Relaxed structures: AlBNP

One point defect at a time was put into AlBNP: Al vacancy; B-on-Al antisite. The perfect cell has 64 atoms. Its lattice was held, and the atoms relaxed.

AlBNP (Pmc21), relaxed in r2SCAN+D3(BJ)-ATM:
{"group": "Pmc2_1", "cell": {"a": 3.219, "b": 5.706, "c": 5.002}, "sites": [["Al", "2b", 0.5, 0.2209, 0.4441], ["B", "2a", 0, 0.3809, 0.0338], ["N", "2a", 0, 0.3851, 0.3631], ["P", "2b", 0.5, 0.197, 0.909]]}

A neutral Al vacancy in AlBNP (Pmc21), 64-atom cell, spin-polarized, relaxed in r2SCAN:
63
Lattice="-6.4551 -5.7208 -5.0152 6.4551 5.7208 -5.0152 6.4551 -5.7208 5.0152" pbc="T T T"
P 1.614 1.09 -7.957
Al 1.614 -1.263 -7.876
B 3.216 2.179 -7.38
N -3.058 -3.381 -5.76
N 0.002 -3.513 -5.7
N 3.226 -3.513 -5.7
N 3.205 2.217 -5.718
P 1.614 -1.127 -5.504
P 4.799 -1.08 -5.483
Al -1.633 -4.481 -5.294
Al 1.614 -4.465 -5.301
Al 4.86 -4.481 -5.294
Al 4.811 1.28 -5.3
Al 1.614 1.261 -5.213
B 6.465 -2.23 -4.858
B 0.012 -2.199 -4.832
B 3.216 -2.199 -4.832
B 6.486 3.489 -4.84
N 0.025 -2.208 -3.188
N 3.202 -2.208 -3.188
N 6.449 -2.224 -3.231
N 6.443 3.479 -3.185
P -1.616 -4.596 -2.971
P 1.614 -4.602 -2.975
P 4.844 -4.596 -2.971
P 4.827 1.109 -2.972
P 8.069 1.107 -2.967
P 1.614 1.156 -2.871
Al -1.623 -6.982 -2.798
Al 1.614 -6.983 -2.801
Al 4.851 -6.982 -2.798
Al 4.835 -1.276 -2.807
Al 8.069 -1.282 -2.825
Al 1.614 -1.222 -2.672
B 6.466 -3.542 -2.365
B 0.003 -3.547 -2.336
B 3.225 -3.547 -2.336
B 3.243 2.247 -2.25
B 6.449 2.185 -2.312
B 9.688 2.185 -2.312
N -0.169 -9.102 -0.745
N -0.011 -3.548 -0.696
N 3.238 -3.548 -0.696
N 6.478 -3.504 -0.703
P 1.614 -6.851 -0.475
P 4.884 -6.801 -0.468
P 4.821 -1.143 -0.467
P 8.069 -1.119 -0.486
P 11.317 -1.143 -0.467
Al 1.614 -4.465 -0.284
Al 4.872 -4.441 -0.285
P 1.614 -1.114 -0.339
B 3.218 -7.951 0.158
B 3.197 -2.232 0.175
B 6.457 -2.179 0.16
B 9.681 -2.179 0.16
N 3.234 -7.945 1.784
N 3.239 -2.242 1.83
N 6.452 -2.194 1.807
N 9.686 -2.194 1.807
P 4.855 -4.612 2.044
Al 4.848 -6.997 2.209
B 6.44 -3.474 2.765

A neutral B-on-Al antisite in AlBNP (Pmc21), 64-atom cell, relaxed in r2SCAN:
64
Lattice="-6.4551 -5.7208 -5.0152 6.4551 5.7208 -5.0152 6.4551 -5.7208 5.0152" pbc="T T T"
P 1.614 1.14 -8.131
Al 1.614 -1.254 -7.851
B 3.212 2.164 -7.381
N -0.036 -3.529 -5.703
N 3.263 -3.529 -5.703
N 3.219 2.175 -5.732
N -3.465 -3.619 -5.635
P 4.892 -1.187 -5.471
P 1.614 -1.135 -5.519
Al -1.699 -4.456 -5.302
Al 4.927 -4.456 -5.302
Al 1.614 -4.448 -5.299
Al 1.614 1.251 -5.278
Al 4.859 1.27 -5.309
B -4.841 -4.326 -5.124
B -0.01 -2.183 -4.861
B 3.237 -2.183 -4.861
B 6.524 -2.221 -4.827
B 6.448 3.601 -4.848
N 0.01 -2.19 -3.201
N 3.218 -2.19 -3.201
N 6.474 -2.21 -3.193
N 6.446 3.528 -3.201
P -1.606 -4.592 -2.963
P 1.614 -4.583 -2.964
P 4.834 -4.592 -2.963
P 1.614 1.102 -3.004
P 8.069 1.138 -2.954
P 4.815 1.129 -2.95
Al -1.592 -7.002 -2.792
Al 1.614 -6.986 -2.779
Al 4.819 -7.002 -2.792
Al 4.847 -1.271 -2.793
Al 8.069 -1.255 -2.77
Al 1.614 -1.248 -2.748
B 6.47 -3.557 -2.366
B 0.007 -3.519 -2.343
B 3.221 -3.519 -2.343
B 3.14 2.133 -2.321
B 6.439 2.185 -2.346
B 9.698 2.185 -2.346
N 0.02 -3.464 -0.686
N 3.207 -3.464 -0.686
N 6.464 -3.546 -0.717
N 0.237 -9.34 -0.62
P 4.79 -6.908 -0.456
P 1.614 -6.826 -0.452
P 4.863 -1.128 -0.458
P 11.275 -1.128 -0.458
P 8.069 -1.141 -0.448
P 1.614 -0.902 -0.433
Al 4.824 -4.451 -0.294
Al 1.614 -4.421 -0.269
B 3.158 -7.941 0.189
B 6.471 -2.203 0.161
B 9.667 -2.203 0.161
B 3.235 -2.12 0.167
N 3.208 -7.931 1.822
N 3.237 -2.192 1.814
N 6.478 -2.23 1.832
N 9.66 -2.23 1.832
P 4.867 -4.592 2.066
Al 4.836 -6.992 2.222
B 6.543 -3.588 2.694
